Relaxed structures: YS2

In YS2, a fraction x of the Y atoms was replaced by Sc. Every composition used one cell of 12 atoms with 4 of these sites, and the atoms and the lattice relaxed.

YS2 (C2/m), relaxed in BEEF-vdW (VASP):
{"group": "C2/m", "cell": {"a": 8.86, "b": 4.299, "c": 7.364, "beta": 95.43}, "sites": [["S", "4i", 0.1076, 0.5, 0.4551], ["S", "4i", 0.1368, 0, 0.8475], ["Y", "4i", 0.1778, 0, 0.2213]]}

Y3ScS8 (P1), relaxed in PBEsol (our DFT code):
12
Lattice="-4.3341 2.0887 -0.0076 4.3368 6.2717 0.0097 -3.6358 -2.093 -7.0772" pbc="T T T"
S -4.955 2.01 -5.938
S -0.551 4.251 -5.92
Y -2.25 2.088 -5.5
Sc -2.24 6.273 -5.519
S -2.997 -0.08 -3.907
S -2.996 4.26 -3.918
S -0.64 6.252 -3.288
S -0.615 2.105 -3.216
Y -1.373 -0.007 -1.554
Y -1.403 4.183 -1.557
S 1.272 4.199 -1.094
S -3.051 2.068 -1.038

YScS4 (P-1), relaxed in r2SCAN (our DFT code):
{"group": "P-1", "cell": {"a": 4.806, "b": 7.58, "c": 8.253, "alpha": 116.95, "beta": 98.06, "gamma": 99.82}, "sites": [["S", "2i", 0.0302, 0.7689, 0.1559], ["S", "2i", 0.0502, 0.2679, 0.4509], ["S", "2i", 0.4238, 0.204, 0.5399], ["S", "2i", 0.4756, 0.7543, 0.853], ["Sc", "2i", 0.4119, 0.0508, 0.7807], ["Y", "2i", 0.0965, 0.4497, 0.2218]]}

YScS4 (P-1), relaxed in PBEsol (our DFT code):
{"group": "P-1", "cell": {"a": 4.755, "b": 7.512, "c": 8.125, "alpha": 117.21, "beta": 97.98, "gamma": 99.79}, "sites": [["S", "2i", 0.0289, 0.7708, 0.1593], ["S", "2i", 0.0472, 0.2667, 0.4492], ["S", "2i", 0.4259, 0.2019, 0.5393], ["S", "2i", 0.4744, 0.7522, 0.8487], ["Sc", "2i", 0.4126, 0.0526, 0.782], ["Y", "2i", 0.097, 0.4499, 0.2216]]}

YScS4 (P-1), relaxed in BEEF-vdW (VASP):
{"group": "P-1", "cell": {"a": 4.827, "b": 7.613, "c": 8.302, "alpha": 116.86, "beta": 98.21, "gamma": 99.74}, "sites": [["S", "2i", 0.0311, 0.7682, 0.1551], ["S", "2i", 0.0506, 0.2689, 0.4513], ["S", "2i", 0.424, 0.2052, 0.5409], ["S", "2i", 0.4757, 0.7544, 0.8537], ["Sc", "2i", 0.4115, 0.051, 0.7813], ["Y", "2i", 0.0962, 0.4494, 0.2214]]}

ScS2 (C2/m), relaxed in r2SCAN (our DFT code):
{"group": "C2/m", "cell": {"a": 8.569, "b": 3.969, "c": 6.97, "beta": 95.23}, "sites": [["S", "4i", 0.1111, 0.5, 0.4561], ["S", "4i", 0.1326, 0, 0.8501], ["Sc", "4i", 0.1802, 0, 0.2192]]}

ScS2 (started in C2/m), relaxed in BEEF-vdW (VASP):
{"group": "P-1", "cell": {"a": 3.995, "b": 4.743, "c": 7.014, "alpha": 94.58, "beta": 90.0, "gamma": 114.9}, "sites": [["S", "2i", 0.1332, 0.2662, 0.8508], ["S", "2i", 0.3891, 0.7781, 0.5443], ["Sc", "2i", 0.1798, 0.3598, 0.2187]]}
